Relaxed structures: HfNiP

Films of HfNiP with (010) faces were cut to different thicknesses. Each has the bulk's composition, and bare surfaces. The in-plane lattice was held at the bulk's, and all atoms relaxed.

The (010) surface of HfNiP (Pnma), 3.7 Å film, relaxed in r2SCAN:
12
Lattice="7.1023 0 0 0 6.28 0 0 0 14.8344" pbc="T T F"
P 0.361 1.816 6.342
P 3.191 4.956 6.342
Ni 3.196 1.014 6.393
Ni 0.355 4.154 6.393
Hf 5.61 0.078 6.863
Hf 5.043 3.218 6.863
Hf 2.059 3.062 7.972
Hf 1.492 6.202 7.972
Ni 6.747 2.126 8.441
Ni 3.906 5.266 8.441
P 3.912 1.324 8.492
P 6.742 4.464 8.492

The (010) surface of HfNiP (Pnma), 3.7 Å film, relaxed in PBEsol:
12
Lattice="7.0669 0 0 0 6.2385 0 0 0 14.8344" pbc="T T F"
Ni 3.135 1.012 6.399
P 0.39 1.806 6.362
Ni 0.399 4.131 6.399
P 3.143 4.925 6.362
Hf 5.587 0.072 6.832
Hf 5.014 3.191 6.832
Hf 2.053 3.047 8.003
Hf 1.48 6.166 8.003
Ni 6.668 2.108 8.435
Ni 3.932 5.227 8.435
P 3.923 1.313 8.473
P 6.677 4.433 8.473

The (010) surface of HfNiP (Pnma), 5.5 Å film, relaxed in r2SCAN:
18
Lattice="7.1023 0 0 0 6.28 0 0 0 16.6687" pbc="T T F"
P 0.816 1.722 6.43
P 2.735 4.862 6.43
Hf 5.803 0.188 6.564
Ni 3.139 0.869 6.63
Hf 4.85 3.328 6.564
Ni 0.412 4.009 6.63
P 4.356 1.473 8.334
Ni 6.592 2.175 8.334
Hf 2.235 3.05 8.334
P 6.297 4.613 8.334
Ni 4.061 5.315 8.334
Hf 1.316 6.19 8.334
Ni 3.139 0.869 10.039
Ni 0.412 4.009 10.039
Hf 5.803 0.188 10.105
Hf 4.85 3.328 10.105
P 0.816 1.722 10.239
P 2.735 4.862 10.239

The (010) surface of HfNiP (Pnma), 5.5 Å film, relaxed in PBEsol:
18
Lattice="7.0669 0 0 0 6.2385 0 0 0 16.6687" pbc="T T F"
P 0.813 1.709 6.434
P 2.721 4.828 6.434
Hf 5.761 0.182 6.568
Ni 3.093 0.871 6.637
Hf 4.839 3.301 6.568
Ni 0.44 3.99 6.637
P 4.354 1.457 8.334
Ni 6.593 2.173 8.334
Hf 2.241 3.022 8.334
P 6.247 4.576 8.334
Ni 4.008 5.292 8.334
Hf 1.293 6.141 8.334
Ni 3.093 0.871 10.032
Ni 0.44 3.99 10.032
Hf 5.761 0.182 10.1
Hf 4.839 3.301 10.1
P 0.813 1.709 10.235
P 2.721 4.828 10.235

The (010) surface of HfNiP (Pnma), 7.3 Å film, relaxed in r2SCAN:
24
Lattice="7.1023 0 0 0 6.28 0 0 0 18.5031" pbc="T T F"
P 0.682 1.738 6.416
P 2.869 4.878 6.416
Hf 5.707 0.14 6.551
Ni 3.117 0.895 6.618
Hf 4.946 3.28 6.551
Ni 0.435 4.035 6.618
Hf 2.256 3.018 8.24
Hf 1.295 6.158 8.24
P 4.39 1.454 8.355
Ni 6.627 2.182 8.404
P 6.264 4.594 8.355
Ni 4.026 5.322 8.404
Ni 3.076 0.958 10.099
P 0.839 1.686 10.149
Ni 0.475 4.098 10.099
P 2.712 4.826 10.149
Hf 5.807 0.122 10.263
Hf 4.846 3.262 10.263
Ni 6.668 2.245 11.885
Ni 3.986 5.385 11.885
Hf 2.156 3 11.952
Hf 1.395 6.14 11.952
P 4.233 1.402 12.087
P 6.42 4.542 12.087

The (010) surface of HfNiP (Pnma), 7.3 Å film, relaxed in PBEsol:
24
Lattice="7.0669 0 0 0 6.2385 0 0 0 18.5031" pbc="T T F"
P 0.721 1.714 6.428
P 2.813 4.833 6.428
Hf 5.694 0.146 6.557
Ni 3.072 0.88 6.63
Hf 4.907 3.265 6.557
Ni 0.461 4 6.63
P 4.375 1.434 8.348
Hf 2.252 2.993 8.269
P 6.226 4.553 8.348
Hf 1.282 6.113 8.269
Ni 6.61 2.172 8.393
Ni 3.99 5.291 8.393
Ni 3.077 0.947 10.11
Ni 0.457 4.066 10.11
Hf 5.785 0.126 10.234
P 0.841 1.685 10.155
Hf 4.815 3.245 10.234
P 2.692 4.804 10.155
Ni 6.606 2.239 11.873
Hf 2.16 2.974 11.946
Ni 3.995 5.358 11.873
Hf 1.373 6.093 11.946
P 4.254 1.406 12.075
P 6.346 4.525 12.075

The (010) surface of HfNiP (Pnma), 7.3 Å film, relaxed in r2SCAN+rVV10:
24
Lattice="7.0782 0 0 0 6.2609 0 0 0 18.5031" pbc="T T F"
P 0.691 1.729 6.415
P 2.848 4.859 6.415
Hf 5.691 0.137 6.549
Hf 4.926 3.268 6.549
Ni 3.1 0.895 6.622
Ni 0.439 4.025 6.622
Hf 2.248 3.009 8.248
Hf 1.291 6.139 8.248
P 4.375 1.448 8.355
Ni 6.607 2.177 8.399
P 6.243 4.578 8.355
Ni 4.011 5.307 8.399
Ni 3.067 0.954 10.104
P 0.836 1.683 10.148
Ni 0.472 4.084 10.104
P 2.703 4.813 10.148
Hf 5.787 0.122 10.255
Hf 4.83 3.252 10.255
Ni 6.639 2.236 11.882
Ni 3.978 5.366 11.882
Hf 2.152 2.993 11.954
Hf 1.387 6.123 11.954
P 4.23 1.402 12.088
P 6.388 4.532 12.088
